Relaxed structures: Cd2HgZn2S5

Films of Cd2HgZn2S5 with (11-20) faces were cut to different thicknesses. Each has the bulk's composition, and bare surfaces. Indices refer to the conventional cell of the ordered crystal (R3m). The in-plane lattice was held at the bulk's, and all atoms relaxed.

Cd2HgZn2S5 (R3m), relaxed in PBE (VASP):
{"group": "R3m", "cell": {"a": 4.054, "c": 50.222}, "sites": [["Cd", "3a", 0, 0, 0.8037], ["Cd", "3a", 0, 0, 0.9954], ["Hg", "3a", 0, 0, 0.399], ["S", "3a", 0, 0, 0.1563], ["S", "3a", 0, 0, 0.3481], ["S", "3a", 0, 0, 0.5502], ["S", "3a", 0, 0, 0.753], ["S", "3a", 0, 0, 0.9444], ["Zn", "3a", 0, 0, 0.203], ["Zn", "3a", 0, 0, 0.597]]}

The (11-20) surface of Cd2HgZn2S5 (R3m), 4.1 Å film, relaxed in PBE (VASP):
20
Lattice="16.9034 0 0 -0.9723 6.954 0 0 0 15.027" pbc="T T F"
S 4.237 1.551 6.2
S 0.153 5.7 6.22
S 7.286 4.573 6.27
S 13.899 2.828 6.532
S 11.031 0.261 6.557
Cd 6.445 2.362 7.072
Zn 9.324 5.12 7.149
Hg 2.418 6.274 7.143
Cd 16.194 3.574 7.21
Zn 13.139 0.789 7.264
Cd 16.68 0.097 7.817
Zn 12.653 4.266 7.763
Zn 9.81 1.643 7.878
Hg 2.904 2.797 7.884
Cd 5.959 5.839 7.955
S 10.545 3.738 8.47
S 13.412 6.305 8.495
S 7.772 1.096 8.757
S 0.639 2.223 8.807
S 3.751 5.028 8.827

The (11-20) surface of Cd2HgZn2S5 (R3m), 6.1 Å film, relaxed in PBE (VASP):
30
Lattice="16.9034 0 0 -0.9723 6.954 0 0 0 17.054" pbc="T T F"
S 4.116 1.78 6.212
S 7.27 4.627 6.303
S -0.091 5.832 6.264
S 10.979 0.294 6.544
S 13.725 2.96 6.534
Cd 6.499 2.308 6.739
Hg 2.258 6.448 6.738
Cd 16.138 3.502 6.839
Zn 13.141 0.807 7.034
Zn 9.391 5.082 6.986
S 7.768 1.042 8.527
Zn 10.123 1.299 8.527
S 0.657 2.271 8.527
Hg 3.356 2.633 8.527
S 10.521 3.719 8.527
Zn 12.901 3.976 8.527
S 3.686 5.21 8.527
Cd 6.255 5.486 8.527
S 13.35 6.385 8.527
Cd 15.935 6.747 8.527
Zn 13.141 0.807 10.02
Zn 9.391 5.082 10.068
Cd 16.138 3.502 10.215
Cd 6.499 2.308 10.315
Hg 2.258 6.448 10.316
S 10.979 0.294 10.51
S 13.725 2.96 10.52
S 4.116 1.78 10.842
S 7.27 4.627 10.751
S -0.091 5.832 10.79

The (11-20) surface of Cd2HgZn2S5 (R3m), 8.1 Å film, relaxed in PBE (VASP):
40
Lattice="16.9034 0 0 -0.9723 6.954 0 0 0 19.081" pbc="T T F"
S 4.158 1.697 6.089
S 7.32 4.597 6.228
S -0.073 5.848 6.174
S 10.977 0.294 6.609
S 13.697 2.96 6.574
Cd 6.47 2.333 6.821
Hg 2.26 6.409 6.837
Cd 16.075 3.598 6.949
Zn 9.371 5.093 7.102
Zn 13.111 0.832 7.2
Hg 3.135 2.758 8.13
Cd 6.182 5.562 8.278
Cd 15.891 6.826 8.328
Zn 10.055 1.366 8.467
Zn 12.857 4.039 8.464
S 7.718 1.08 8.601
S 0.581 2.334 8.589
S 10.499 3.752 8.614
S 3.657 5.22 8.584
S 13.337 6.419 8.625
S 10.985 0.275 10.467
S 4.143 1.743 10.497
S 13.823 2.942 10.456
S 7.232 4.557 10.48
S 0.095 5.811 10.492
Zn 13.343 0.562 10.617
Zn 9.569 4.843 10.614
Cd 6.668 2.085 10.803
Cd 16.377 3.349 10.753
Hg 2.649 6.235 10.951
Zn 12.625 4.309 11.881
Zn 9.857 1.616 11.979
Cd 16.561 0.121 12.132
Hg 2.746 2.932 12.244
Cd 5.984 5.81 12.26
S 10.491 3.771 12.472
S 13.211 6.437 12.507
S 7.806 1.12 12.853
S 0.413 2.371 12.907
S 3.672 5.174 12.992
